Relaxed structures: Nb2WCo9

One point defect at a time was put into Nb2WCo9: W-on-Co antisite (site 1 of 4); W vacancy. The perfect cell has 48 atoms. Its lattice was held, and the atoms relaxed.

A neutral W-on-Co antisite (site 1 of 4) in Nb2WCo9 (P4/mmm), 48-atom cell, relaxed in r2SCAN:
{"group": "I4/mmm", "cell": {"a": 7.178, "c": 21.507}, "sites": [["Co", "2a", 0, 0, 0], ["Co", "4c", 0, 0.5, 0], ["Co", "4e", 0, 0, 0.1657], ["Co", "4e", 0, 0, 0.3346], ["Co", "8g", 0, 0.5, 0.1669], ["Co", "16n", 0, 0.2494, 0.25], ["Co", "16n", 0, 0.2497, 0.0824], ["Co", "16n", 0, 0.2573, 0.4185], ["Nb", "16m", 0.2493, 0.2493, 0.3328], ["W", "2b", 0, 0, 0.5], ["W", "8h", 0.2418, 0.2418, 0]]}

A neutral W-on-Co antisite (site 1 of 4) in Nb2WCo9 (P4/mmm), 48-atom cell, relaxed in PBEsol:
{"group": "I4/mmm", "cell": {"a": 7.151, "c": 21.449}, "sites": [["Co", "2a", 0, 0, 0], ["Co", "4c", 0, 0.5, 0], ["Co", "4e", 0, 0, 0.1659], ["Co", "4e", 0, 0, 0.3346], ["Co", "8g", 0, 0.5, 0.1669], ["Co", "16n", 0, 0.2494, 0.25], ["Co", "16n", 0, 0.2497, 0.0825], ["Co", "16n", 0, 0.2571, 0.4184], ["Nb", "16m", 0.2493, 0.2493, 0.3327], ["W", "2b", 0, 0, 0.5], ["W", "8h", 0.2417, 0.2417, 0]]}

A neutral W vacancy in Nb2WCo9 (P4/mmm), 48-atom cell, relaxed in r2SCAN:
{"group": "I4/mmm", "cell": {"a": 7.178, "c": 21.507}, "sites": [["Co", "8h", 0.2483, 0.2483, 0], ["Co", "16m", 0.25, 0.25, 0.3345], ["Co", "16n", 0, 0.2446, 0.079], ["Co", "16n", 0, 0.2481, 0.4191], ["Co", "16n", 0, 0.2523, 0.2502], ["Nb", "4e", 0, 0, 0.167], ["Nb", "4e", 0, 0, 0.3321], ["Nb", "8g", 0, 0.5, 0.1627], ["W", "2b", 0, 0, 0.5], ["W", "4c", 0, 0.5, 0]]}

A neutral W vacancy in Nb2WCo9 (P4/mmm), 48-atom cell, relaxed in PBEsol:
{"group": "I4/mmm", "cell": {"a": 7.151, "c": 21.449}, "sites": [["Co", "8h", 0.2478, 0.2478, 0], ["Co", "16m", 0.2499, 0.2499, 0.1656], ["Co", "16n", 0, 0.2439, 0.0789], ["Co", "16n", 0, 0.2484, 0.4191], ["Co", "16n", 0, 0.252, 0.2503], ["Nb", "4e", 0, 0, 0.1671], ["Nb", "4e", 0, 0, 0.3321], ["Nb", "8g", 0, 0.5, 0.163], ["W", "2b", 0, 0, 0.5], ["W", "4c", 0, 0.5, 0]]}
